Relaxed structures from a DFT study of As on Ga's site in GaSb (F-43m)

They can include metastable forms and reference structures, such as a clean host or a free molecule. Learned potentials proposed many of the starting structures, and made any amorphous part.

A periodic cell (AsGa26Sb27, charge +2), relaxed in r2SCAN+rVV10:
54
Lattice="9.157 0 -9.157 0 9.157 -9.157 9.157 9.157 0" pbc="T T T"
Sb 13.756 13.757 -16.765
Sb 16.762 16.754 -16.762
Sb 10.735 10.735 -16.719
Sb 10.683 7.627 -13.701
Sb 7.631 10.675 -13.709
Sb 13.74 10.716 -13.731
Sb 10.71 13.752 -13.722
Sb 16.766 13.753 -13.745
Sb 13.736 16.79 -13.735
Ga 6.108 6.123 -12.203
Ga 9.157 9.156 -12.191
Ga 12.198 12.204 -12.193
Sb 10.676 4.598 -10.673
Sb 7.629 7.638 -10.679
Sb 13.707 7.627 -10.687
Sb 4.593 10.675 -10.666
Sb 10.68 10.68 -10.68
Sb 16.737 10.727 -10.746
Sb 7.63 13.697 -10.688
Sb 13.719 13.756 -10.701
Sb 10.71 16.753 -10.709
As 9.162 0.034 -9.153
Ga 9.156 6.127 -9.157
Ga 12.193 9.155 -9.161
Ga 9.159 12.195 -9.156
Ga 6.084 3.078 -9.119
Ga 3.066 6.087 -9.091
Ga 6.121 9.159 -9.15
Sb 7.635 4.599 -7.641
Sb 4.605 7.632 -7.626
Sb 10.684 7.635 -7.633
Sb 7.638 10.681 -7.631
Sb 13.72 10.675 -7.646
Sb 10.685 13.7 -7.625
Ga 6.09 0.047 -6.092
Ga 3.069 3.04 -6.101
Ga 9.097 3.085 -6.069
Ga 0.061 6.087 -6.088
Ga 6.093 6.08 -6.101
Ga 12.208 6.123 -6.109
Ga 3.078 9.093 -6.069
Ga 9.158 9.154 -6.12
Ga 6.121 12.205 -6.116
Sb 4.577 4.564 -4.579
Sb 7.629 7.623 -4.613
Sb 10.681 10.675 -4.602
Ga 3.069 0.047 -3.065
Ga 6.086 3.041 -3.056
Ga 0.056 3.079 -3.083
Ga 3.059 6.08 -3.058
Ga 9.096 6.086 -3.067
Ga 6.081 9.086 -3.083
Ga 6.093 6.086 -0.067
Ga 3.073 3.082 -0.037

A periodic cell (AsGa26Sb27), relaxed in r2SCAN+rVV10:
54
Lattice="9.157 0 -9.157 0 9.157 -9.157 9.157 9.157 0" pbc="T T T"
Ga 15.248 15.263 -18.259
Sb 10.632 10.661 -16.845
Sb 13.697 13.691 -16.798
Sb 16.637 16.776 -16.6
Ga 15.246 12.205 -15.253
Ga 18.279 15.252 -15.235
Sb 10.67 13.694 -13.769
Sb 10.667 7.624 -13.732
Sb 7.614 10.694 -13.707
Sb 13.72 10.654 -13.749
Sb 16.785 13.704 -13.71
Sb 13.736 16.732 -13.735
Ga 6.123 6.093 -12.191
Ga 12.227 6.13 -12.206
Ga 9.159 9.165 -12.204
Ga 15.283 9.164 -12.185
Ga 12.216 12.207 -12.224
Ga 9.214 15.27 -12.216
Sb 10.882 16.774 -10.824
Sb 10.69 4.605 -10.689
Sb 7.635 7.639 -10.68
Sb 13.752 7.637 -10.658
Sb 4.614 10.696 -10.702
Sb 10.686 10.696 -10.684
Sb 16.799 10.746 -10.662
Sb 13.763 13.702 -10.686
Sb 7.659 13.794 -10.654
Ga 9.158 6.114 -9.154
Ga 6.113 9.166 -9.154
Ga 12.205 9.164 -9.157
Ga 9.158 12.216 -9.156
Ga 12.243 15.247 -9.187
As 9.112 18.155 -9.202
Ga 6.097 3.058 -9.113
Sb 7.625 4.604 -7.622
Sb 4.586 7.625 -7.645
Sb 10.685 7.636 -7.627
Sb 7.631 10.696 -7.625
Sb 13.704 10.697 -7.612
Sb 10.664 13.781 -7.65
Ga 9.116 3.024 -6.126
Ga 3.032 3.104 -6.117
Ga 6.11 6.13 -6.085
Ga 12.193 6.08 -6.118
Ga 3.02 9.129 -6.138
Ga 9.158 9.164 -6.106
Ga 6.016 0.039 -6.017
Sb 4.582 4.594 -4.575
Sb 7.656 7.638 -4.559
Sb 10.697 10.694 -4.599
Ga 3.142 0.037 -3.137
Ga 0.035 3.057 -3.054
Ga 6.135 3.112 -3.028
Ga 3.033 3.025 -0.048

A periodic cell (AsGa26Sb27, charge +1, atomic moments summing to 0.5 μB), relaxed in r2SCAN+rVV10:
54
Lattice="9.157 0 -9.157 0 9.157 -9.157 9.157 9.157 0" pbc="T T T"
Sb 10.703 10.725 -16.765
Sb 13.733 13.735 -16.777
Sb 16.709 16.751 -16.696
Sb 10.681 7.626 -13.717
Sb 7.63 10.68 -13.714
Sb 13.735 10.687 -13.736
Sb 10.693 13.734 -13.739
Sb 16.777 13.738 -13.73
Sb 13.737 16.778 -13.734
Ga 6.113 6.116 -12.201
Ga 9.16 9.158 -12.197
Ga 12.208 12.207 -12.205
Sb 10.776 16.75 -10.76
Sb 10.682 4.599 -10.681
Sb 7.633 7.638 -10.678
Sb 13.725 7.628 -10.679
Sb 4.596 10.681 -10.68
Sb 10.684 10.687 -10.682
Sb 16.758 10.747 -10.713
Sb 7.637 13.73 -10.678
Sb 13.739 13.738 -10.694
Ga 9.157 6.119 -9.155
Ga 6.114 9.159 -9.151
Ga 12.2 9.156 -9.161
Ga 9.157 12.203 -9.157
As 9.147 18.289 -9.166
Ga 6.085 3.074 -9.12
Ga 3.07 6.088 -9.132
Sb 7.63 4.598 -7.632
Sb 4.593 7.628 -7.632
Sb 10.684 7.636 -7.631
Sb 7.631 10.687 -7.629
Sb 13.718 10.68 -7.634
Sb 10.679 13.728 -7.635
Ga 6.071 0.035 -6.07
Ga 3.051 3.055 -6.107
Ga 9.114 3.068 -6.087
Ga 0.024 6.09 -6.086
Ga 6.096 6.096 -6.096
Ga 12.205 6.113 -6.109
Ga 3.056 9.117 -6.098
Ga 9.153 9.156 -6.115
Ga 6.108 12.207 -6.106
Sb 4.578 4.568 -4.578
Sb 7.635 7.627 -4.591
Sb 10.682 10.678 -4.596
Ga 3.087 0.035 -3.086
Ga 0.041 3.074 -3.073
Ga 3.063 6.096 -3.057
Ga 9.138 6.094 -3.064
Ga 6.102 9.122 -3.057
Ga 6.105 3.058 -3.047
Ga 3.066 3.069 -0.037
Ga 6.093 6.093 -0.019

A periodic cell (AsGa63Sb64), relaxed in r2SCAN+rVV10:
128
Lattice="-12.2093 0 12.2093 0 12.2093 12.2093 -12.2093 12.2093 0" pbc="T T T"
Ga -3.066 3.057 0.036
Ga -6.105 9.155 3.049
Ga -9.18 12.181 3.03
Ga -3.13 0.017 3.131
Ga -0.037 3.044 3.053
Ga -6.117 3.065 3.063
Ga -3.057 6.111 3.06
Sb -4.579 4.585 4.585
Sb -7.633 7.635 4.576
Sb -10.699 10.674 4.577
Sb -13.75 13.736 4.599
Ga -9.149 3.064 6.096
Ga -3.056 3.066 6.122
Ga -6.102 6.116 6.108
Ga -9.161 9.155 6.103
Ga -12.213 12.202 6.109
Ga -6.107 12.198 6.103
Ga -9.163 15.243 6.09
Ga -12.207 18.29 6.095
Sb -7.625 4.585 7.63
Sb -10.686 7.627 7.627
Sb -4.573 7.642 7.636
Sb -13.739 10.678 7.634
Sb -7.634 10.68 7.633
Sb -16.791 13.735 7.627
Sb -10.687 13.734 7.629
Sb -13.739 16.8 7.644
Ga -9.076 0.016 9.08
Ga -12.178 3.055 9.149
Ga -9.154 18.297 9.148
Ga -6.085 3.067 9.152
Ga -9.15 6.111 9.151
Ga -12.208 9.151 9.157
Ga -6.102 9.161 9.166
Ga -15.263 12.21 9.155
Ga -9.158 12.209 9.156
Ga -3.038 12.193 9.171
Ga -6.101 15.247 9.157
Ga -12.211 15.261 9.157
Ga -15.244 18.346 9.174
Sb -10.681 4.592 10.68
Sb -13.74 7.629 10.679
Sb -7.627 7.628 10.686
Sb -16.784 10.678 10.679
Sb -10.682 10.683 10.682
Sb -4.573 10.68 10.699
Sb -19.817 13.736 10.667
Sb -13.734 13.736 10.683
Sb -7.632 13.735 10.687
Sb -16.773 16.801 10.68
Sb -10.685 16.787 10.685
Sb -13.717 19.876 10.701
Ga -9.156 3.043 12.17
Ga -12.212 6.11 12.208
Ga -15.261 9.152 12.211
Ga -9.158 9.15 12.207
Ga -18.308 12.201 12.205
Ga -12.21 12.206 12.209
Ga -6.11 12.204 12.213
Ga -15.261 15.261 12.207
Ga -9.157 15.262 12.212
Ga -18.325 18.289 12.212
Ga -12.209 18.316 12.21
Ga -6.099 18.297 12.207
Ga -15.286 21.349 12.241
As -12.213 24.336 12.206
Sb -13.739 4.592 13.739
Sb -16.79 7.627 13.733
Sb -10.681 7.626 13.737
Sb -19.84 10.675 13.721
Sb -13.736 10.683 13.737
Sb -7.636 10.679 13.738
Sb -16.788 13.735 13.731
Sb -10.684 13.736 13.735
Sb -22.886 13.783 13.741
Sb -19.856 16.761 13.723
Sb -13.733 16.787 13.734
Sb -7.639 16.796 13.74
Sb -16.811 19.813 13.739
Sb -10.697 19.87 13.722
Sb -4.598 13.737 13.752
Sb -13.889 22.846 13.88
Ga -9.171 18.336 15.248
Ga -12.211 9.15 15.261
Ga -15.262 12.209 15.261
Ga -9.155 12.211 15.264
Ga -18.328 15.243 15.255
Ga -12.207 15.262 15.262
Ga -21.377 18.282 15.25
Ga -15.27 18.297 15.265
Ga -18.326 21.349 15.261
Ga -12.241 21.35 15.283
Sb -13.733 7.628 16.792
Sb -16.785 10.68 16.785
Sb -10.681 10.68 16.784
Sb -19.855 13.711 16.773
Sb -13.732 13.735 16.787
Sb -7.627 13.736 16.793
Sb -22.904 16.763 16.773
Sb -16.796 16.765 16.786
Sb -10.678 16.796 16.781
Sb -19.851 19.814 16.776
Sb -13.744 19.813 16.804
Sb -16.818 22.869 16.812
Ga -15.252 9.162 18.318
Ga -12.205 12.205 18.31
Ga -15.262 15.247 18.318
Ga -18.317 18.296 18.311
Ga -12.212 18.295 18.319
Ga -21.366 21.349 18.302
Ga -15.264 21.351 18.322
Ga -18.313 24.403 18.314
Sb -13.718 10.681 19.847
Sb -16.782 13.72 19.846
Sb -10.669 13.737 19.824
Sb -19.842 16.766 19.832
Sb -13.731 16.769 19.846
Sb -22.889 19.813 19.818
Sb -16.784 19.817 19.844
Sb -19.815 22.869 19.809
Ga -24.383 21.352 21.345
Ga -15.256 18.292 21.372
Ga -18.306 21.351 21.363
Sb -22.743 22.847 22.743
Sb -13.756 13.794 22.879
Sb -16.782 16.77 22.897
Sb -19.823 19.813 22.884
Ga -21.342 21.348 24.389

A periodic cell (AsGa63Sb64, charge +2), relaxed in r2SCAN+rVV10:
128
Lattice="-12.2093 0 12.2093 0 12.2093 12.2093 -12.2093 12.2093 0" pbc="T T T"
Ga -3.077 3.077 0.05
Ga -6.105 6.105 0.011
Ga -9.136 9.136 0.054
Ga -3.076 0.052 3.076
Ga -6.114 3.063 3.063
Ga -0.054 3.077 3.076
Ga -9.145 6.092 3.066
Ga -3.065 6.113 3.064
Ga -12.157 9.137 3.074
Ga -6.095 9.144 3.065
Ga -9.135 12.158 3.078
Sb -4.58 4.579 4.58
Sb -7.629 7.628 4.581
Sb -10.681 10.681 4.608
Sb -13.738 13.738 4.606
Ga -6.105 0.014 6.105
Ga -9.146 3.063 6.096
Ga -3.065 3.063 6.116
Ga -12.199 6.106 6.105
Ga -6.105 6.103 6.106
Ga -0.012 6.106 6.105
Ga -9.145 9.144 6.118
Ga -3.065 9.144 6.094
Ga -15.259 9.161 6.111
Ga -12.21 12.21 6.125
Ga -6.105 12.2 6.105
Ga -9.161 15.26 6.112
Sb -7.63 4.579 7.63
Sb -10.687 7.633 7.635
Sb -4.58 7.628 7.63
Sb -13.736 10.681 7.636
Sb -7.633 10.687 7.633
Sb -16.785 13.733 7.636
Sb -10.681 13.737 7.636
Sb -13.732 16.784 7.634
Ga -9.134 0.051 9.135
Ga -12.159 3.077 9.133
Ga -6.096 3.063 9.148
Ga -9.146 6.114 9.146
Ga -3.065 6.092 9.146
Ga -6.116 9.144 9.145
Ga -0.053 9.136 9.136
Ga -3.076 12.158 9.133
Ga -15.259 6.114 9.159
Ga -18.308 9.161 9.16
Ga -12.208 9.16 9.161
Ga -15.258 12.21 9.162
Ga -9.161 12.207 9.161
Ga -12.212 15.257 9.162
Ga -6.113 15.26 9.16
Ga -9.161 18.309 9.161
Sb -10.682 4.605 10.681
Sb -13.736 7.635 10.682
Sb -7.634 7.633 10.686
Sb -16.784 10.682 10.683
Sb -10.685 10.684 10.685
Sb -4.605 10.681 10.678
Sb -19.816 13.738 10.684
Sb -13.734 13.733 10.686
Sb -7.636 13.736 10.682
Sb -16.786 16.784 10.687
Sb -10.682 16.782 10.682
Sb -13.739 19.813 10.681
As -12.21 0.006 12.21
Ga -9.136 3.078 12.16
Ga -12.21 6.124 12.21
Ga -6.105 6.106 12.2
Ga -3.075 9.136 12.158
Ga -15.258 9.161 12.211
Ga -9.161 9.16 12.208
Ga -18.296 12.21 12.211
Ga -12.21 12.209 12.21
Ga -6.123 12.209 12.208
Ga -15.259 15.258 12.208
Ga -9.161 15.257 12.212
Ga -12.21 18.295 12.21
Sb -13.738 4.605 13.736
Sb -16.784 7.634 13.732
Sb -10.682 7.635 13.737
Sb -19.814 10.682 13.74
Sb -13.734 10.685 13.733
Sb -7.635 10.682 13.736
Sb -16.784 13.737 13.737
Sb -10.685 13.733 13.734
Sb -4.604 13.738 13.735
Sb -19.841 16.788 13.744
Sb -13.737 16.783 13.738
Sb -7.633 16.784 13.732
Sb -16.786 19.843 13.744
Sb -10.681 19.813 13.739
Sb -22.85 13.78 13.78
Sb -13.775 22.856 13.774
Ga -9.16 6.112 15.26
Ga -12.211 9.16 15.258
Ga -6.111 9.161 15.259
Ga -15.259 12.207 15.258
Ga -9.161 12.21 15.258
Ga -18.308 15.26 15.259
Ga -12.207 15.258 15.258
Ga -15.258 18.31 15.259
Sb -13.733 7.633 16.784
Sb -16.786 10.687 16.785
Sb -10.682 10.682 16.783
Sb -19.842 13.746 16.786
Sb -13.737 13.737 16.783
Sb -7.635 13.733 16.783
Sb -22.885 16.787 16.786
Sb -16.788 16.79 16.788
Sb -10.687 16.784 16.786
Sb -19.838 19.84 16.789
Sb -13.743 19.844 16.786
Sb -16.788 22.884 16.788
Ga -9.16 9.161 18.308
Ga -12.21 12.21 18.294
Ga -15.259 15.261 18.307
Ga -18.314 18.315 18.314
Sb -13.739 10.681 19.812
Sb -16.786 13.746 19.841
Sb -10.682 13.737 19.814
Sb -19.84 16.79 19.839
Sb -13.745 16.789 19.84
Sb -22.884 19.843 19.841
Sb -16.79 19.841 19.838
Sb -19.838 22.884 19.839
Sb -13.779 13.78 22.847
Sb -16.787 16.788 22.881
Sb -19.841 19.843 22.884
Sb -22.853 22.855 22.853

A periodic cell (AsGa63Sb64), relaxed in r2SCAN+rVV10:
128
Lattice="-12.2093 0 12.2093 0 12.2093 12.2093 -12.2093 12.2093 0" pbc="T T T"
Ga -3.07 3.062 0.015
Ga -6.1 6.099 -0.001
Ga -9.132 9.132 0.002
Ga -3.081 0.002 3.078
Ga -6.108 3.057 3.058
Ga -0.018 3.054 3.063
Ga -9.159 6.107 3.05
Ga -3.054 6.104 3.054
Ga -12.208 9.133 3.078
Ga -6.102 9.156 3.052
Ga -9.144 12.193 3.067
Sb -4.581 4.58 4.581
Sb -7.633 7.633 4.576
Sb -10.685 10.68 4.582
Sb -13.743 13.73 4.586
Ga -9.153 3.057 6.103
Ga -3.057 3.058 6.108
Ga -12.211 6.099 6.11
Ga -6.106 6.111 6.105
Ga 0.001 6.095 6.096
Ga -9.159 9.156 6.108
Ga -3.053 9.155 6.101
Ga -12.214 12.205 6.109
Ga -6.105 12.207 6.106
Ga -9.159 15.25 6.1
Sb -7.628 4.58 7.628
Sb -10.683 7.625 7.632
Sb -4.577 7.631 7.632
Sb -13.738 10.675 7.634
Sb -7.631 10.68 7.632
Sb -16.79 13.736 7.628
Sb -10.686 13.73 7.631
Sb -13.736 16.787 7.629
Ga -9.131 0.004 9.128
Ga -12.197 3.064 9.142
Ga -0.003 9.133 9.131
Ga -3.069 12.197 9.142
Ga -6.101 3.059 9.153
Ga -9.156 6.104 9.156
Ga -3.05 6.108 9.158
Ga -12.208 9.154 9.159
Ga -6.108 9.156 9.158
Ga -15.264 12.211 9.155
Ga -9.158 12.207 9.158
Ga -12.212 15.261 9.156
Ga -6.102 15.253 9.159
Ga -9.155 18.301 9.152
Sb -10.686 4.579 10.684
Sb -13.738 7.627 10.68
Sb -7.632 7.626 10.682
Sb -16.784 10.676 10.68
Sb -10.682 10.679 10.683
Sb -4.582 10.68 10.684
Sb -19.831 13.73 10.674
Sb -13.736 13.732 10.682
Sb -7.632 13.731 10.685
Sb -16.788 16.789 10.682
Sb -10.685 16.783 10.684
Sb -13.735 19.84 10.682
Ga -9.145 3.057 12.19
Ga -12.21 6.109 12.209
Ga -6.114 6.097 12.21
Ga -3.079 9.133 12.206
Ga -15.261 9.154 12.211
Ga -9.158 9.152 12.209
Ga -18.311 12.205 12.206
Ga -12.21 12.207 12.209
Ga -6.109 12.206 12.213
Ga -15.263 15.261 12.207
Ga -9.157 15.261 12.212
Ga -12.21 18.315 12.209
As -12.217 24.405 12.207
Sb -13.734 4.578 13.733
Sb -16.786 7.625 13.735
Sb -10.68 7.624 13.738
Sb -19.837 10.68 13.733
Sb -13.734 10.679 13.736
Sb -7.635 10.677 13.737
Sb -16.788 13.73 13.732
Sb -10.683 13.731 13.735
Sb -4.587 13.731 13.741
Sb -19.839 16.777 13.728
Sb -13.734 16.783 13.733
Sb -7.629 16.786 13.737
Sb -16.798 19.819 13.738
Sb -10.685 19.84 13.734
Sb -22.823 13.79 13.801
Sb -13.815 22.805 13.817
Ga -6.112 9.146 15.259
Ga -12.21 9.152 15.261
Ga -15.261 12.207 15.261
Ga -9.156 12.21 15.264
Ga -18.32 15.25 15.26
Ga -12.207 15.262 15.263
Ga -21.372 18.297 15.256
Ga -15.267 18.301 15.264
Sb -13.735 7.625 16.787
Sb -16.787 10.68 16.787
Sb -10.682 10.677 16.784
Sb -19.837 13.723 16.791
Sb -13.733 13.731 16.786
Sb -7.629 13.735 16.79
Sb -22.898 16.776 16.787
Sb -16.791 16.771 16.788
Sb -10.681 16.787 16.789
Sb -19.845 19.824 16.783
Sb -13.742 19.82 16.796
Sb -16.801 22.876 16.797
Ga -9.159 9.146 18.308
Ga -12.207 12.206 18.311
Ga -6.105 12.207 18.313
Ga -15.261 15.253 18.317
Ga -18.315 18.306 18.313
Ga -15.262 21.356 18.318
Sb -13.736 10.68 19.836
Sb -16.793 13.729 19.835
Sb -10.68 13.732 19.833
Sb -19.839 16.772 19.835
Sb -13.733 16.784 19.834
Sb -22.889 19.82 19.829
Sb -16.785 19.826 19.842
Sb -19.83 22.877 19.827
Ga -15.257 18.302 21.37
Ga -18.31 21.356 21.366
Sb -13.808 13.802 22.819
Sb -22.811 22.808 22.814
Sb -16.793 16.785 22.895
Sb -19.833 19.821 22.886

A periodic cell (AsGa63Sb64, charge +1, atomic moments summing to 0.5 μB), relaxed in r2SCAN+rVV10:
128
Lattice="-12.2093 0 12.2093 0 12.2093 12.2093 -12.2093 12.2093 0" pbc="T T T"
As -0.002 0 0
Ga -3.072 3.075 0.036
Ga -6.101 6.102 0.005
Ga -9.133 9.134 0.028
Ga -3.077 0.035 3.078
Ga -6.114 3.063 3.06
Ga -0.036 3.075 3.073
Ga -9.153 6.103 3.057
Ga -3.063 6.116 3.063
Ga -12.182 9.135 3.078
Ga -6.101 9.152 3.06
Ga -9.139 12.179 3.072
Sb -4.58 4.58 4.58
Sb -7.63 7.63 4.579
Sb -10.682 10.682 4.592
Sb -13.739 13.739 4.597
Ga -6.105 0.005 6.104
Ga -9.15 3.063 6.096
Ga -3.061 3.063 6.115
Ga -12.206 6.102 6.108
Ga -6.105 6.105 6.105
Ga -0.004 6.103 6.102
Ga -15.258 9.156 6.11
Ga -9.15 9.151 6.11
Ga -3.06 9.151 6.101
Ga -12.209 12.209 6.116
Ga -6.104 12.204 6.106
Ga -9.159 15.255 6.109
Sb -7.629 4.58 7.63
Sb -10.684 7.633 7.629
Sb -4.58 7.629 7.63
Sb -13.735 10.682 7.635
Sb -7.63 10.684 7.631
Sb -16.786 13.733 7.633
Sb -10.683 13.734 7.636
Sb -13.732 16.789 7.635
Ga -9.132 0.034 9.132
Ga -12.173 3.075 9.137
Ga -9.147 6.116 9.147
Ga -0.028 9.137 9.134
Ga -6.109 9.152 9.15
Ga -3.07 12.178 9.14
Ga -6.096 3.063 9.151
Ga -15.258 6.107 9.161
Ga -3.057 6.103 9.153
Ga -18.309 9.156 9.161
Ga -12.207 9.158 9.159
Ga -15.259 12.21 9.16
Ga -9.158 12.206 9.159
Ga -12.211 15.259 9.16
Ga -6.108 15.255 9.159
Ga -9.158 18.306 9.158
Sb -10.677 4.599 10.678
Sb -13.735 7.635 10.683
Sb -7.629 7.633 10.684
Sb -16.784 10.682 10.684
Sb -10.684 10.683 10.684
Sb -4.592 10.682 10.682
Sb -19.823 13.738 10.681
Sb -13.733 13.733 10.685
Sb -7.635 13.734 10.683
Sb -16.784 16.789 10.686
Sb -10.683 16.783 10.683
Sb -13.733 19.83 10.685
Ga -9.138 3.075 12.174
Ga -12.209 6.115 12.209
Ga -6.108 6.103 12.206
Ga -3.075 9.137 12.183
Ga -15.26 9.158 12.212
Ga -9.159 9.158 12.207
Ga -18.304 12.209 12.21
Ga -12.209 12.208 12.21
Ga -6.114 12.21 12.21
Ga -15.259 15.259 12.208
Ga -9.159 15.259 12.212
Ga -12.209 18.303 12.21
Sb -13.741 4.6 13.741
Sb -16.789 7.634 13.734
Sb -10.684 7.635 13.735
Sb -19.828 10.682 13.736
Sb -13.734 10.683 13.734
Sb -7.634 10.683 13.735
Sb -16.783 13.734 13.735
Sb -10.685 13.733 13.733
Sb -4.595 13.739 13.739
Sb -19.838 16.786 13.742
Sb -13.735 16.783 13.736
Sb -7.634 16.789 13.732
Sb -16.79 19.833 13.74
Sb -10.684 19.83 13.734
Sb -22.838 13.794 13.79
Sb -13.801 22.831 13.804
Ga -9.161 6.108 15.258
Ga -12.212 9.159 15.26
Ga -6.11 9.157 15.258
Ga -15.26 12.206 15.261
Ga -9.16 12.21 15.259
Ga -18.31 15.256 15.261
Ga -12.207 15.259 15.26
Ga -15.261 18.307 15.261
Sb -13.734 7.634 16.789
Sb -16.787 10.684 16.788
Sb -10.684 10.682 16.784
Sb -19.838 13.738 16.79
Sb -13.735 13.734 16.783
Sb -7.633 13.733 16.785
Sb -22.885 16.786 16.789
Sb -16.788 16.784 16.789
Sb -10.686 16.789 16.785
Sb -19.84 19.837 16.788
Sb -13.741 19.832 16.792
Sb -16.791 22.884 16.791
Ga -9.161 9.157 18.309
Ga -12.21 12.21 18.304
Ga -15.26 15.256 18.311
Ga -18.314 18.312 18.314
Sb -13.736 10.682 19.826
Sb -16.788 13.737 19.84
Sb -10.68 13.739 19.823
Sb -19.838 16.784 19.839
Sb -13.741 16.786 19.839
Sb -22.887 19.833 19.837
Sb -16.787 19.836 19.84
Sb -19.836 22.884 19.837
Sb -13.789 13.795 22.838
Sb -22.824 22.831 22.826
Sb -16.788 16.786 22.885
Sb -19.835 19.832 22.886

A periodic cell (AsGa26Sb27), relaxed in r2SCAN+rVV10:
54
Lattice="9.157 0 -9.157 0 9.157 -9.157 9.157 9.157 0" pbc="T T T"
Sb 10.649 10.71 -16.847
Sb 13.694 13.718 -16.825
Sb 16.702 16.717 -16.726
Ga 15.248 12.231 -15.284
Ga 12.248 9.261 -15.241
Ga 18.283 15.22 -15.199
Sb 10.676 7.68 -13.773
Sb 10.669 13.712 -13.801
Sb 13.695 16.786 -13.799
Sb 7.596 10.686 -13.748
Sb 13.788 10.719 -13.699
Sb 16.766 13.695 -13.7
Ga 15.233 15.268 -12.251
Ga 12.204 6.153 -12.246
Ga 9.141 9.165 -12.227
Ga 18.221 12.127 -12.152
Ga 12.203 12.228 -12.237
Ga 15.37 9.277 -12.122
Sb 10.649 4.599 -10.774
Sb 10.783 16.705 -10.8
Sb 7.609 7.632 -10.721
Sb 13.736 7.686 -10.73
Sb 4.587 10.681 -10.735
Sb 10.67 10.703 -10.716
Sb 7.616 13.732 -10.717
Sb 13.791 13.686 -10.716
Sb 17.032 10.507 -10.463
Ga 15.344 12.117 -9.264
Ga 9.139 6.09 -9.206
Ga 6.107 9.161 -9.185
Ga 12.192 9.163 -9.186
Ga 9.149 12.214 -9.18
Ga 12.29 15.211 -9.197
As 0.872 8.187 -8.322
Sb 7.569 4.603 -7.693
Sb 10.643 7.642 -7.688
Sb 4.56 7.677 -7.652
Sb 7.614 10.704 -7.658
Sb 13.699 10.739 -7.698
Sb 10.654 13.777 -7.673
Ga 9.053 3.068 -6.151
Ga 12.162 6.108 -6.172
Ga 6.094 6.147 -6.133
Ga 9.144 9.162 -6.138
Ga 15.185 9.235 -6.135
Ga 12.185 12.257 -6.149
Sb 4.559 4.619 -4.62
Sb 7.604 7.681 -4.597
Sb 10.631 10.744 -4.636
Ga 12.201 9.24 -3.157
Ga 6.076 3.083 -3.098
Ga 9.107 6.088 -3.124
Ga 3.032 3.07 -0.124
Ga 6.055 6.095 -0.073

A periodic cell (AsGa26Sb27, charge +2), relaxed in HSE06:
54
Lattice="9.157 0 -9.157 0 9.157 -9.157 9.157 9.157 0" pbc="T T T"
Sb 13.75 13.755 -16.768
Sb 16.773 16.762 -16.773
Sb 10.732 10.727 -16.728
Sb 10.684 7.63 -13.704
Sb 7.636 10.678 -13.714
Sb 13.739 10.714 -13.732
Sb 10.703 13.754 -13.723
Sb 16.772 13.753 -13.744
Sb 13.736 16.794 -13.735
Ga 6.108 6.121 -12.205
Ga 9.157 9.155 -12.19
Ga 12.199 12.206 -12.194
Sb 10.676 4.598 -10.674
Sb 7.629 7.636 -10.68
Sb 13.708 7.627 -10.688
Sb 4.591 10.679 -10.668
Sb 10.682 10.684 -10.681
Sb 16.741 10.719 -10.738
Sb 7.628 13.704 -10.686
Sb 13.725 13.753 -10.698
Sb 10.696 16.762 -10.7
As 9.162 0.035 -9.152
Ga 9.157 6.124 -9.156
Ga 6.12 9.156 -9.151
Ga 12.195 9.153 -9.16
Ga 9.158 12.193 -9.155
Ga 6.084 3.076 -9.114
Ga 3.068 6.086 -9.094
Sb 7.635 4.598 -7.639
Sb 4.602 7.632 -7.626
Sb 10.684 7.634 -7.632
Sb 7.633 10.684 -7.63
Sb 13.721 10.678 -7.644
Sb 10.685 13.708 -7.629
Ga 6.093 0.048 -6.092
Ga 3.063 3.039 -6.101
Ga 9.102 3.083 -6.072
Ga 0.063 6.086 -6.087
Ga 6.094 6.079 -6.1
Ga 12.209 6.122 -6.106
Ga 3.081 9.091 -6.069
Ga 9.158 9.153 -6.121
Ga 6.12 12.206 -6.114
Sb 4.576 4.563 -4.579
Sb 7.628 7.626 -4.611
Sb 10.678 10.677 -4.598
Ga 3.067 0.048 -3.063
Ga 6.092 3.039 -3.056
Ga 0.054 3.078 -3.08
Ga 3.059 6.079 -3.058
Ga 9.092 6.085 -3.068
Ga 6.079 9.085 -3.083
Ga 6.091 6.085 -0.064
Ga 3.076 3.081 -0.041

A periodic cell (AsGa26Sb27, charge +1, net moment 1 μB), relaxed in HSE06:
54
Lattice="9.157 0 -9.157 0 9.157 -9.157 9.157 9.157 0" pbc="T T T"
Sb 10.703 10.725 -16.765
Sb 13.733 13.735 -16.777
Sb 16.709 16.751 -16.696
Sb 10.681 7.626 -13.717
Sb 7.63 10.68 -13.714
Sb 13.735 10.687 -13.736
Sb 10.693 13.734 -13.739
Sb 16.777 13.738 -13.73
Sb 13.737 16.778 -13.734
Ga 6.113 6.116 -12.201
Ga 9.16 9.158 -12.197
Ga 12.208 12.207 -12.205
Sb 10.776 16.75 -10.76
Sb 10.682 4.599 -10.681
Sb 7.633 7.638 -10.678
Sb 13.725 7.628 -10.679
Sb 4.596 10.681 -10.68
Sb 10.684 10.687 -10.682
Sb 16.758 10.747 -10.713
Sb 7.637 13.73 -10.678
Sb 13.739 13.738 -10.694
Ga 9.157 6.119 -9.155
Ga 6.114 9.159 -9.151
Ga 12.2 9.156 -9.161
Ga 9.157 12.203 -9.157
As 9.147 18.289 -9.166
Ga 6.085 3.074 -9.12
Ga 3.07 6.088 -9.132
Sb 7.63 4.598 -7.632
Sb 4.593 7.628 -7.632
Sb 10.684 7.636 -7.631
Sb 7.631 10.687 -7.629
Sb 13.718 10.68 -7.634
Sb 10.679 13.728 -7.635
Ga 6.071 0.035 -6.07
Ga 3.051 3.055 -6.107
Ga 9.114 3.068 -6.087
Ga 0.024 6.09 -6.086
Ga 6.096 6.096 -6.096
Ga 12.205 6.113 -6.109
Ga 3.056 9.117 -6.098
Ga 9.153 9.156 -6.115
Ga 6.108 12.207 -6.106
Sb 4.578 4.568 -4.578
Sb 7.635 7.627 -4.591
Sb 10.682 10.678 -4.596
Ga 3.087 0.035 -3.086
Ga 0.041 3.074 -3.073
Ga 3.063 6.096 -3.057
Ga 9.138 6.094 -3.064
Ga 6.102 9.122 -3.057
Ga 6.105 3.058 -3.047
Ga 3.066 3.069 -0.037
Ga 6.093 6.093 -0.019
